Relaxed structures: ZrV2Ru3

Films of ZrV2Ru3 with (110) faces were cut to different thicknesses. Each has the bulk's composition, and bare surfaces. Indices refer to the conventional cell of the ordered crystal (P4/mmm). The in-plane lattice was held at the bulk's, and all atoms relaxed.

ZrV2Ru3 (P4/mmm), relaxed in PBEsol (Quantum ESPRESSO):
{"group": "P4/mmm", "cell": {"a": 2.962, "c": 9.872}, "sites": [["Ru", "1d", 0.5, 0.5, 0.5], ["Ru", "2h", 0.5, 0.5, 0.206], ["V", "2g", 0, 0, 0.3432], ["Zr", "1a", 0, 0, 0]]}

The (110) surface of ZrV2Ru3 (P4/mmm), 4.2 Å film, relaxed in r2SCAN (VASP):
12
Lattice="9.9798 0 0 0 4.2192 0 0 0 15.092" pbc="T T F"
Zr 0 2.11 6.328
V 3.387 2.11 6.544
V 6.592 2.11 6.544
Ru 1.945 0 6.631
Ru 4.99 0 6.638
Ru 8.035 0 6.631
V 3.387 0 8.548
V 6.592 0 8.548
Ru 1.945 2.11 8.461
Ru 4.99 2.11 8.454
Ru 8.035 2.11 8.461
Zr 0 0 8.764

The (110) surface of ZrV2Ru3 (P4/mmm), 4.2 Å film, relaxed in PBEsol (Quantum ESPRESSO):
12
Lattice="9.8741 0 0 0 4.1888 0 0 0 15.092" pbc="T T F"
Zr 0 2.094 6.334
Ru 1.907 0 6.64
Ru 4.937 0 6.644
Ru 7.967 0 6.64
V 3.349 2.094 6.556
V 6.525 2.094 6.556
Ru 4.937 2.094 8.448
V 3.349 0 8.536
V 6.525 0 8.536
Ru 1.907 2.094 8.452
Ru 7.967 2.094 8.452
Zr 0 0 8.758

The (110) surface of ZrV2Ru3 (P4/mmm), 6.3 Å film, relaxed in r2SCAN (VASP):
18
Lattice="9.9798 0 0 0 4.2192 0 0 0 17.184" pbc="T T F"
Zr 0 2.11 6.195
V 3.362 2.11 6.478
V 6.618 2.11 6.478
Ru 1.947 0 6.611
Ru 8.032 0 6.611
Ru 4.99 0 6.658
Zr 0 0 8.592
V 3.438 0 8.592
V 6.541 0 8.592
Ru 2.046 2.11 8.592
Ru 4.99 2.11 8.592
Ru 7.934 2.11 8.592
Ru 4.99 0 10.526
Ru 1.947 0 10.573
Ru 8.032 0 10.573
V 3.362 2.11 10.706
V 6.618 2.11 10.706
Zr 0 2.11 10.989

The (110) surface of ZrV2Ru3 (P4/mmm), 6.3 Å film, relaxed in PBEsol (Quantum ESPRESSO):
18
Lattice="9.8741 0 0 0 4.1888 0 0 0 17.184" pbc="T T F"
Zr 0 2.094 6.223
V 3.332 2.094 6.508
V 6.542 2.094 6.508
Ru 1.932 0 6.623
Ru 7.942 0 6.623
Ru 4.937 0 6.659
Zr 0 0 8.592
V 3.397 0 8.592
V 6.477 0 8.592
Ru 1.987 2.094 8.592
Ru 4.937 2.094 8.592
Ru 7.887 2.094 8.592
Ru 4.937 0 10.525
Ru 1.932 0 10.561
Ru 7.942 0 10.561
V 3.332 2.094 10.676
V 6.542 2.094 10.676
Zr 0 2.094 10.961

The (110) surface of ZrV2Ru3 (P4/mmm), 8.4 Å film, relaxed in r2SCAN (VASP):
24
Lattice="9.9798 0 0 0 4.2192 0 0 0 19.276" pbc="T T F"
Zr 0 2.11 6.189
V 3.366 2.11 6.451
V 6.614 2.11 6.451
Ru 1.949 0 6.592
Ru 8.031 0 6.592
Ru 4.99 0 6.656
Zr 0 0 8.54
V 3.426 0 8.541
V 6.553 0 8.541
Ru 2.048 2.11 8.582
Ru 4.99 2.11 8.608
Ru 7.932 2.11 8.582
Ru 2.048 0 10.694
Ru 4.99 0 10.668
Ru 7.932 0 10.694
Zr 0 2.11 10.736
V 3.426 2.11 10.735
V 6.553 2.11 10.735
Ru 4.99 2.11 12.62
Ru 1.949 2.11 12.684
Ru 8.031 2.11 12.684
V 3.366 0 12.825
V 6.614 0 12.825
Zr 0 0 13.087

The (110) surface of ZrV2Ru3 (P4/mmm), 8.4 Å film, relaxed in PBEsol (Quantum ESPRESSO):
24
Lattice="9.8741 0 0 0 4.1888 0 0 0 19.276" pbc="T T F"
Zr 0 2.094 6.227
V 3.357 2.094 6.48
V 6.517 2.094 6.48
Ru 1.936 0 6.603
Ru 7.938 0 6.603
Ru 4.937 0 6.666
Zr 0 0 8.542
V 3.383 0 8.553
V 6.491 0 8.553
Ru 2.005 2.094 8.583
Ru 4.937 2.094 8.612
Ru 7.869 2.094 8.583
Ru 2.005 0 10.693
Ru 4.937 0 10.664
Ru 7.869 0 10.693
Zr 0 2.094 10.734
V 3.383 2.094 10.723
V 6.491 2.094 10.723
Ru 4.937 2.094 12.61
Ru 1.936 2.094 12.673
Ru 7.938 2.094 12.673
V 3.357 0 12.796
V 6.517 0 12.796
Zr 0 0 13.049
